Relaxed structures: Ru2Al3

In Ru2Al3, one Al atom in 15 (next to 6 Al and 8 Ru) was replaced by Ga or Sn. All runs used one cell of 25 atoms, in which the atoms and the lattice relaxed.

Ga substituting for Al (next to 6 Al and 8 Ru) in Ru2Al3 (I4/mmm), 1 in 15, relaxed in PBE (VASP):
{"group": "I4/m", "cell": {"a": 6.94, "c": 14.352}, "sites": [["Al", "4e", 0, 0, 0.1951], ["Al", "8h", 0.0972, 0.2987, 0.5], ["Al", "16i", 0.0997, 0.3004, 0.306], ["Ga", "2a", 0, 0, 0], ["Ru", "4e", 0, 0, 0.3938], ["Ru", "16i", 0.0999, 0.2993, 0.106]]}

Sn substituting for Al (next to 6 Al and 8 Ru) in Ru2Al3 (I4/mmm), 1 in 15, relaxed in PBE (VASP):
{"group": "I4/m", "cell": {"a": 6.973, "c": 14.469}, "sites": [["Al", "4e", 0, 0, 0.1981], ["Al", "8h", 0.0938, 0.2962, 0.5], ["Al", "16i", 0.101, 0.3005, 0.3055], ["Ru", "4e", 0, 0, 0.393], ["Ru", "16i", 0.1007, 0.3022, 0.1078], ["Sn", "2a", 0, 0, 0]]}
